Relaxed structures: GeSiO4

In GeSiO4, every Ge atom was replaced by Sn or Hf. Each began in the structure of GeSiO4, and the atoms and the lattice relaxed within its symmetry.

HfSiO4 (C2), held on the lattice of GeSiO4, relaxed in PBE (Quantum ESPRESSO):
{"group": "C2", "cell": {"a": 8.984, "b": 5.088, "c": 8.482, "beta": 90.96}, "sites": [["Hf", "4c", 0.164, 0.4219, 0.5867], ["O", "2a", 0, 0.4872, 0], ["O", "2b", 0, 0.2153, 0.5], ["O", "4c", 0.1544, 0.6714, 0.7642], ["O", "4c", 0.1759, 0.6665, 0.4151], ["O", "4c", 0.2326, 0.8113, 0.0548], ["Si", "4c", 0.1643, 0.5777, 0.9449]]}
